Relaxed structures: Ti2GaC

Films of Ti2GaC with (11-20) faces were cut to different thicknesses. Each has the bulk's composition, and bare surfaces. The in-plane lattice was held at the bulk's, and all atoms relaxed.

The (11-20) surface of Ti2GaC (P63/mmc), 4.6 Å film, relaxed in r2SCAN:
24
Lattice="13.3567 0 0 0 5.3144 0 0 0 16.0451" pbc="T T F"
Ti 1.15 1.011 6.614
Ti 5.528 1.011 6.614
C 0 2.657 6.569
C 6.678 2.657 6.569
Ti 7.828 4.304 6.614
Ti 12.207 4.304 6.614
Ga 10.017 0.621 6.667
Ga 3.339 4.693 6.667
C 0 0 8.023
C 6.678 0 8.023
Ti 7.853 1.76 8.023
Ti 12.182 1.76 8.023
Ga 3.339 1.911 8.023
Ga 10.017 3.403 8.023
Ti 1.175 3.554 8.023
Ti 5.504 3.554 8.023
Ga 10.017 0.621 9.378
Ti 1.15 1.011 9.431
Ti 5.528 1.011 9.431
Ti 7.828 4.304 9.431
Ti 12.207 4.304 9.431
Ga 3.339 4.693 9.378
C 0 2.657 9.477
C 6.678 2.657 9.477

The (11-20) surface of Ti2GaC (P63/mmc), 4.6 Å film, relaxed in PBEsol:
24
Lattice="13.2951 0 0 0 5.2739 0 0 0 16.0451" pbc="T T F"
Ti 1.142 0.993 6.621
Ti 5.506 0.993 6.621
C 0 2.637 6.572
C 6.648 2.637 6.572
Ti 7.79 4.281 6.621
Ti 12.153 4.281 6.621
Ga 9.971 0.649 6.669
Ga 3.324 4.625 6.669
C 0 0 8.023
C 6.648 0 8.023
Ti 7.81 1.75 8.023
Ti 12.133 1.75 8.023
Ga 3.324 1.899 8.023
Ga 9.971 3.375 8.023
Ti 1.162 3.524 8.023
Ti 5.485 3.524 8.023
Ga 9.971 0.649 9.376
Ti 1.142 0.993 9.424
Ti 5.506 0.993 9.424
Ti 7.79 4.281 9.424
Ti 12.153 4.281 9.424
Ga 3.324 4.625 9.376
C 0 2.637 9.473
C 6.648 2.637 9.473

The (11-20) surface of Ti2GaC (P63/mmc), 6.1 Å film, relaxed in r2SCAN:
32
Lattice="13.3567 0 0 0 5.3144 0 0 0 17.5677" pbc="T T F"
Ti 1.134 1.018 6.563
Ti 5.544 1.018 6.563
C 0 2.657 6.562
C 6.678 2.657 6.562
Ti 7.812 4.296 6.563
Ti 12.223 4.296 6.563
Ga 10.017 0.543 6.948
Ga 3.339 4.771 6.948
C 0 0 7.933
C 6.678 0 7.933
Ga 3.339 1.924 7.881
Ga 10.017 3.39 7.881
Ti 7.836 1.772 8.043
Ti 12.199 1.772 8.043
Ti 1.158 3.542 8.043
Ti 5.52 3.542 8.043
Ti 1.158 0.885 9.525
Ti 5.52 0.885 9.525
Ti 7.836 4.429 9.525
Ti 12.199 4.429 9.525
C 0 2.657 9.635
C 6.678 2.657 9.635
Ga 10.017 0.733 9.686
Ga 3.339 4.581 9.686
Ga 3.339 2.114 10.62
Ga 10.017 3.2 10.62
C 0 0 11.006
C 6.678 0 11.006
Ti 7.812 1.639 11.005
Ti 12.223 1.639 11.005
Ti 1.134 3.676 11.005
Ti 5.544 3.676 11.005

The (11-20) surface of Ti2GaC (P63/mmc), 6.1 Å film, relaxed in PBEsol:
32
Lattice="13.2951 0 0 0 5.2739 0 0 0 17.5677" pbc="T T F"
Ti 1.12 0.997 6.572
Ti 5.528 0.997 6.572
C 0 2.637 6.573
C 6.648 2.637 6.573
Ti 7.767 4.277 6.572
Ti 12.175 4.277 6.572
Ga 9.971 0.557 6.956
Ga 3.324 4.717 6.956
C 0 0 7.949
C 6.648 0 7.949
Ga 3.324 1.904 7.882
Ga 9.971 3.37 7.882
Ti 7.796 1.762 8.051
Ti 12.147 1.762 8.051
Ti 1.148 3.512 8.051
Ti 5.499 3.512 8.051
Ti 1.148 0.875 9.516
Ti 5.499 0.875 9.516
Ti 7.796 4.399 9.516
Ti 12.147 4.399 9.516
C 0 2.637 9.618
C 6.648 2.637 9.618
Ga 9.971 0.733 9.686
Ga 3.324 4.541 9.686
Ga 3.324 2.08 10.612
Ga 9.971 3.194 10.612
C 0 0 10.995
C 6.648 0 10.995
Ti 7.767 1.64 10.996
Ti 12.175 1.64 10.996
Ti 1.12 3.634 10.996
Ti 5.528 3.634 10.996

The (11-20) surface of Ti2GaC (P63/mmc), 7.6 Å film, relaxed in r2SCAN:
40
Lattice="13.3567 0 0 0 5.3144 0 0 0 19.0902" pbc="T T F"
C 0 2.657 6.54
C 6.678 2.657 6.54
Ti 1.16 1.021 6.589
Ti 5.518 1.021 6.589
Ti 7.838 4.294 6.589
Ti 12.197 4.294 6.589
Ga 10.017 0.58 6.92
Ga 3.339 4.735 6.92
C 0 0 7.95
C 6.678 0 7.95
Ti 7.818 1.766 8.004
Ti 12.217 1.766 8.004
Ga 3.339 1.912 7.968
Ga 10.017 3.402 7.968
Ti 1.14 3.549 8.004
Ti 5.538 3.549 8.004
Ti 1.159 0.876 9.545
Ti 5.519 0.876 9.545
Ga 10.017 0.99 9.545
C 0 2.657 9.545
C 6.678 2.657 9.545
Ga 3.339 4.324 9.545
Ti 7.838 4.438 9.545
Ti 12.197 4.438 9.545
C 0 0 11.14
C 6.678 0 11.14
Ti 7.818 1.766 11.086
Ti 12.217 1.766 11.086
Ga 3.339 1.912 11.122
Ga 10.017 3.402 11.122
Ti 1.14 3.549 11.086
Ti 5.538 3.549 11.086
Ga 10.017 0.58 12.17
Ga 3.339 4.735 12.17
Ti 1.16 1.021 12.501
Ti 5.518 1.021 12.501
C 0 2.657 12.55
C 6.678 2.657 12.55
Ti 7.838 4.294 12.501
Ti 12.197 4.294 12.501

The (11-20) surface of Ti2GaC (P63/mmc), 7.6 Å film, relaxed in PBEsol:
40
Lattice="13.2951 0 0 0 5.2739 0 0 0 19.0902" pbc="T T F"
Ti 1.143 0.998 6.604
Ti 5.504 0.998 6.604
C 0 2.637 6.558
C 6.648 2.637 6.558
Ti 7.791 4.275 6.604
Ti 12.152 4.275 6.604
Ga 9.971 0.597 6.925
Ga 3.324 4.677 6.925
C 0 0 7.972
C 6.648 0 7.972
Ti 7.782 1.757 8.015
Ti 12.161 1.757 8.015
Ga 3.324 1.879 7.991
Ga 9.971 3.395 7.991
Ti 1.135 3.517 8.015
Ti 5.513 3.517 8.015
Ti 1.149 0.87 9.545
Ti 5.498 0.87 9.545
Ga 9.971 0.966 9.545
C 0 2.637 9.545
C 6.648 2.637 9.545
Ga 3.324 4.308 9.545
Ti 7.797 4.404 9.545
Ti 12.146 4.404 9.545
C 0 0 11.118
C 6.648 0 11.118
Ti 7.782 1.757 11.075
Ti 12.161 1.757 11.075
Ga 3.324 1.879 11.099
Ga 9.971 3.395 11.099
Ti 1.135 3.517 11.075
Ti 5.513 3.517 11.075
Ga 9.971 0.597 12.165
Ga 3.324 4.677 12.165
Ti 1.143 0.998 12.486
Ti 5.504 0.998 12.486
C 0 2.637 12.532
C 6.648 2.637 12.532
Ti 7.791 4.275 12.486
Ti 12.152 4.275 12.486
